Relaxed structures: RuCo2Ni2

Films of RuCo2Ni2 with (100) faces were cut to different thicknesses. Each has the bulk's composition, and bare surfaces. Indices refer to the conventional cell of the ordered crystal (C2/m). The in-plane lattice was held at the bulk's, and all atoms relaxed.

RuCo2Ni2 (C2/m), spin-polarized, relaxed in PBEsol:
{"group": "C2/m", "cell": {"a": 8.294, "b": 2.507, "c": 6.106, "beta": 119.69}, "sites": [["Co", "4i", 0.1048, 0, 0.409], ["Ni", "4i", 0.1964, 0.5, 0.7956], ["Ru", "2b", 0, 0.5, 0]]}

The (100) surface of RuCo2Ni2 (C2/m), 3.6 Å film, spin-polarized, relaxed in PBEsol:
5
Lattice="6.1065 0 0 0 2.5065 0 0 0 15.8304" pbc="T T F"
Ni 6.093 0 6.585
Co 4.149 1.253 7.239
Ru 2.054 0 7.915
Co 6.065 1.253 8.591
Ni 4.122 0 9.246

The (100) surface of RuCo2Ni2 (C2/m), 7.2 Å film, spin-polarized, relaxed in PBEsol:
10
Lattice="6.1065 0 0 0 2.5065 0 0 0 19.4332" pbc="T T F"
Ni 6.049 0 6.605
Co 4.146 1.253 7.304
Ru 2.063 0 7.817
Co 6.1 1.253 8.668
Ni 4.111 0 9.405
Ni 2.051 1.253 10.028
Co 0.062 0 10.765
Ru 4.099 1.253 11.616
Co 2.016 0 12.13
Ni 0.113 1.253 12.828

The (100) surface of RuCo2Ni2 (C2/m), 10.8 Å film, spin-polarized, relaxed in PBEsol:
15
Lattice="6.1065 0 0 0 2.5065 0 0 0 23.036" pbc="T T F"
Ni 6.071 0 6.618
Co 4.156 1.253 7.255
Ru 2.07 0 7.844
Co 0 1.253 8.688
Ni 4.116 0 9.341
Ni 2.057 1.253 10.055
Co 0.075 0 10.796
Ru 4.108 1.253 11.518
Co 2.034 0 12.24
Ni 0.053 1.253 12.981
Ni 4.1 0 13.695
Co 2.109 1.253 14.348
Ru 0.039 0 15.192
Co 4.06 1.253 15.781
Ni 2.145 0 16.418
